Relaxed structures: InGaAs2

One point defect at a time was put into InGaAs2: Ga vacancy; In-on-Ga antisite; In vacancy. The perfect cell has 32 atoms. Its lattice was held, and the atoms relaxed.

A neutral Ga vacancy in InGaAs2 (P-4m2), 32-atom cell, relaxed in r2SCAN (VASP):
{"group": "I-42m", "cell": {"a": 11.751, "c": 11.836}, "sites": [["As", "8i", 0.1197, 0.1197, 0.0988], ["As", "8i", 0.123, 0.123, 0.6197], ["As", "16j", 0.1245, 0.3726, 0.3843], ["Ga", "2b", 0, 0, 0.5], ["Ga", "4c", 0, 0.5, 0], ["Ga", "8i", 0.2491, 0.2491, 0.5043], ["In", "16j", 0.0043, 0.2459, 0.2424]]}

A neutral In-on-Ga antisite in InGaAs2 (P-4m2), 32-atom cell, relaxed in r2SCAN (VASP):
{"group": "I-42m", "cell": {"a": 11.751, "c": 11.836}, "sites": [["As", "8i", 0.1235, 0.1235, 0.6159], ["As", "8i", 0.1323, 0.1323, 0.1212], ["As", "16j", 0.1243, 0.3748, 0.8861], ["Ga", "2b", 0, 0, 0.5], ["Ga", "4c", 0, 0.5, 0], ["Ga", "8i", 0.2473, 0.2473, 0.5006], ["In", "2a", 0, 0, 0], ["In", "16j", 0.0001, 0.2523, 0.7484]]}

A neutral In vacancy in InGaAs2 (P-4m2), 32-atom cell, spin-polarized, relaxed in r2SCAN (VASP):
{"group": "I-42m", "cell": {"a": 11.751, "c": 11.836}, "sites": [["As", "8i", 0.1053, 0.1053, 0.6319], ["As", "8i", 0.1304, 0.1304, 0.1296], ["As", "16j", 0.1242, 0.3723, 0.364], ["Ga", "16j", 0.0016, 0.2455, 0.7511], ["In", "2a", 0, 0, 0], ["In", "4c", 0, 0.5, 0], ["In", "8i", 0.237, 0.237, 0.5024]]}
